Relaxed structures: Pt3Pd

Biaxial strain was applied to Pt3Pd in the (001) plane. Positive strain is tensile. The atoms and the rest of the lattice relaxed, so that the only stress is the imposed one.

Pt3Pd (I4/mmm), relaxed in AM05 (VASP):
{"group": "I4/mmm", "cell": {"a": 3.899, "c": 7.761}, "sites": [["Pd", "2a", 0, 0, 0], ["Pt", "2b", 0, 0, 0.5], ["Pt", "4d", 0, 0.5, 0.25]]}

Pt3Pd (I4/mmm), relaxed in rMS-RPBEl (VASP):
{"group": "I4/mmm", "cell": {"a": 3.912, "c": 7.775}, "sites": [["Pd", "2a", 0, 0, 0], ["Pt", "2b", 0, 0, 0.5], ["Pt", "4d", 0, 0.5, 0.25]]}

Pt3Pd (I4/mmm), relaxed in HSE06 (our DFT code):
{"group": "I4/mmm", "cell": {"a": 3.914, "c": 7.845}, "sites": [["Pd", "2a", 0, 0, 0], ["Pt", "2b", 0, 0, 0.5], ["Pt", "4d", 0, 0.5, 0.25]]}

Pt3Pd (I4/mmm), -1.5% biaxial strain in the (001) plane, relaxed in r2SCAN (our DFT code):
{"group": "I4/mmm", "cell": {"a": 3.879, "c": 7.991}, "sites": [["Pd", "2a", 0, 0, 0], ["Pt", "2b", 0, 0, 0.5], ["Pt", "4d", 0, 0.5, 0.25]]}

Pt3Pd (I4/mmm), -1.5% biaxial strain in the (001) plane, relaxed in PBEsol (our DFT code):
{"group": "I4/mmm", "cell": {"a": 3.852, "c": 7.947}, "sites": [["Pd", "2a", 0, 0, 0], ["Pt", "2b", 0, 0, 0.5], ["Pt", "4d", 0, 0.5, 0.25]]}

Pt3Pd (I4/mmm), -1.5% biaxial strain in the (001) plane, relaxed in AM05 (VASP):
{"group": "I4/mmm", "cell": {"a": 3.841, "c": 7.923}, "sites": [["Pd", "2a", 0, 0, 0], ["Pt", "2b", 0, 0, 0.5], ["Pt", "4d", 0, 0.5, 0.25]]}

Pt3Pd (I4/mmm), -1.5% biaxial strain in the (001) plane, relaxed in r2SCAN+SOC (our DFT code):
{"group": "I4/mmm", "cell": {"a": 3.873, "c": 8.012}, "sites": [["Pd", "2a", 0, 0, 0], ["Pt", "2b", 0, 0, 0.5], ["Pt", "4d", 0, 0.5, 0.25]]}

Pt3Pd (I4/mmm), -1.5% biaxial strain in the (001) plane, relaxed in rMS-RPBEl (VASP):
{"group": "I4/mmm", "cell": {"a": 3.854, "c": 7.939}, "sites": [["Pd", "2a", 0, 0, 0], ["Pt", "2b", 0, 0, 0.5], ["Pt", "4d", 0, 0.5, 0.25]]}

Pt3Pd (I4/mmm), -1.5% biaxial strain in the (001) plane, relaxed in HSE06 (our DFT code):
{"group": "I4/mmm", "cell": {"a": 3.865, "c": 7.989}, "sites": [["Pd", "2a", 0, 0, 0], ["Pt", "2b", 0, 0, 0.5], ["Pt", "4d", 0, 0.5, 0.25]]}

Pt3Pd (I4/mmm), +1.5% biaxial strain in the (001) plane, relaxed in r2SCAN (our DFT code):
{"group": "I4/mmm", "cell": {"a": 3.997, "c": 7.64}, "sites": [["Pd", "2a", 0, 0, 0], ["Pt", "2b", 0, 0, 0.5], ["Pt", "4d", 0, 0.5, 0.25]]}

Pt3Pd (I4/mmm), +1.5% biaxial strain in the (001) plane, relaxed in PBEsol (our DFT code):
{"group": "I4/mmm", "cell": {"a": 3.969, "c": 7.614}, "sites": [["Pd", "2a", 0, 0, 0], ["Pt", "2b", 0, 0, 0.5], ["Pt", "4d", 0, 0.5, 0.25]]}

Pt3Pd (I4/mmm), +1.5% biaxial strain in the (001) plane, relaxed in AM05 (VASP):
{"group": "I4/mmm", "cell": {"a": 3.958, "c": 7.593}, "sites": [["Pd", "2a", 0, 0, 0], ["Pt", "2b", 0, 0, 0.5], ["Pt", "4d", 0, 0.5, 0.25]]}

Pt3Pd (I4/mmm), +1.5% biaxial strain in the (001) plane, relaxed in r2SCAN+SOC (our DFT code):
{"group": "I4/mmm", "cell": {"a": 3.991, "c": 7.672}, "sites": [["Pd", "2a", 0, 0, 0], ["Pt", "2b", 0, 0, 0.5], ["Pt", "4d", 0, 0.5, 0.25]]}

Pt3Pd (I4/mmm), +1.5% biaxial strain in the (001) plane, relaxed in rMS-RPBEl (VASP):
{"group": "I4/mmm", "cell": {"a": 3.971, "c": 7.603}, "sites": [["Pd", "2a", 0, 0, 0], ["Pt", "2b", 0, 0, 0.5], ["Pt", "4d", 0, 0.5, 0.25]]}

Pt3Pd (I4/mmm), +1.5% biaxial strain in the (001) plane, relaxed in HSE06 (our DFT code):
{"group": "I4/mmm", "cell": {"a": 3.983, "c": 7.597}, "sites": [["Pd", "2a", 0, 0, 0], ["Pt", "2b", 0, 0, 0.5], ["Pt", "4d", 0, 0.5, 0.25]]}

Pt3Pd (I4/mmm), +3% biaxial strain in the (001) plane, relaxed in r2SCAN (our DFT code):
{"group": "I4/mmm", "cell": {"a": 4.057, "c": 7.462}, "sites": [["Pd", "2a", 0, 0, 0], ["Pt", "2b", 0, 0, 0.5], ["Pt", "4d", 0, 0.5, 0.25]]}

Pt3Pd (I4/mmm), +3% biaxial strain in the (001) plane, relaxed in PBEsol (our DFT code):
{"group": "I4/mmm", "cell": {"a": 4.028, "c": 7.442}, "sites": [["Pd", "2a", 0, 0, 0], ["Pt", "2b", 0, 0, 0.5], ["Pt", "4d", 0, 0.5, 0.25]]}

Pt3Pd (I4/mmm), +3% biaxial strain in the (001) plane, relaxed in AM05 (VASP):
{"group": "I4/mmm", "cell": {"a": 4.016, "c": 7.419}, "sites": [["Pd", "2a", 0, 0, 0], ["Pt", "2b", 0, 0, 0.5], ["Pt", "4d", 0, 0.5, 0.25]]}

Pt3Pd (I4/mmm), +3% biaxial strain in the (001) plane, relaxed in r2SCAN+SOC (our DFT code):
{"group": "I4/mmm", "cell": {"a": 4.05, "c": 7.497}, "sites": [["Pd", "2a", 0, 0, 0], ["Pt", "2b", 0, 0, 0.5], ["Pt", "4d", 0, 0.5, 0.25]]}

Pt3Pd (I4/mmm), +3% biaxial strain in the (001) plane, relaxed in rMS-RPBEl (VASP):
{"group": "I4/mmm", "cell": {"a": 4.03, "c": 7.429}, "sites": [["Pd", "2a", 0, 0, 0], ["Pt", "2b", 0, 0, 0.5], ["Pt", "4d", 0, 0.5, 0.25]]}

Pt3Pd (I4/mmm), +3% biaxial strain in the (001) plane, relaxed in HSE06 (our DFT code):
{"group": "I4/mmm", "cell": {"a": 4.041, "c": 7.409}, "sites": [["Pd", "2a", 0, 0, 0], ["Pt", "2b", 0, 0, 0.5], ["Pt", "4d", 0, 0.5, 0.25]]}

Pt3Pd (I4/mmm), +3% biaxial strain in the (001) plane, other dimensions held, relaxed in r2SCAN (our DFT code):
{"group": "I4/mmm", "cell": {"a": 4.057, "c": 7.819}, "sites": [["Pd", "2a", 0, 0, 0], ["Pt", "2b", 0, 0, 0.5], ["Pt", "4d", 0, 0.5, 0.25]]}

Pt3Pd (I4/mmm), +3% biaxial strain in the (001) plane, other dimensions held, relaxed in PBEsol (our DFT code):
{"group": "I4/mmm", "cell": {"a": 4.028, "c": 7.783}, "sites": [["Pd", "2a", 0, 0, 0], ["Pt", "2b", 0, 0, 0.5], ["Pt", "4d", 0, 0.5, 0.25]]}

Pt3Pd (I4/mmm), +3% biaxial strain in the (001) plane, other dimensions held, relaxed in AM05 (VASP):
{"group": "I4/mmm", "cell": {"a": 4.016, "c": 7.761}, "sites": [["Pd", "2a", 0, 0, 0], ["Pt", "2b", 0, 0, 0.5], ["Pt", "4d", 0, 0.5, 0.25]]}

Pt3Pd (I4/mmm), +3% biaxial strain in the (001) plane, other dimensions held, relaxed in r2SCAN+SOC (our DFT code):
{"group": "I4/mmm", "cell": {"a": 4.05, "c": 7.845}, "sites": [["Pd", "2a", 0, 0, 0], ["Pt", "2b", 0, 0, 0.5], ["Pt", "4d", 0, 0.5, 0.25]]}

Pt3Pd (I4/mmm), +3% biaxial strain in the (001) plane, other dimensions held, relaxed in rMS-RPBEl (VASP):
{"group": "I4/mmm", "cell": {"a": 4.03, "c": 7.775}, "sites": [["Pd", "2a", 0, 0, 0], ["Pt", "2b", 0, 0, 0.5], ["Pt", "4d", 0, 0.5, 0.25]]}

Pt3Pd (I4/mmm), +3% biaxial strain in the (001) plane, other dimensions held, relaxed in HSE06 (our DFT code):
{"group": "I4/mmm", "cell": {"a": 4.041, "c": 7.806}, "sites": [["Pd", "2a", 0, 0, 0], ["Pt", "2b", 0, 0, 0.5], ["Pt", "4d", 0, 0.5, 0.25]]}
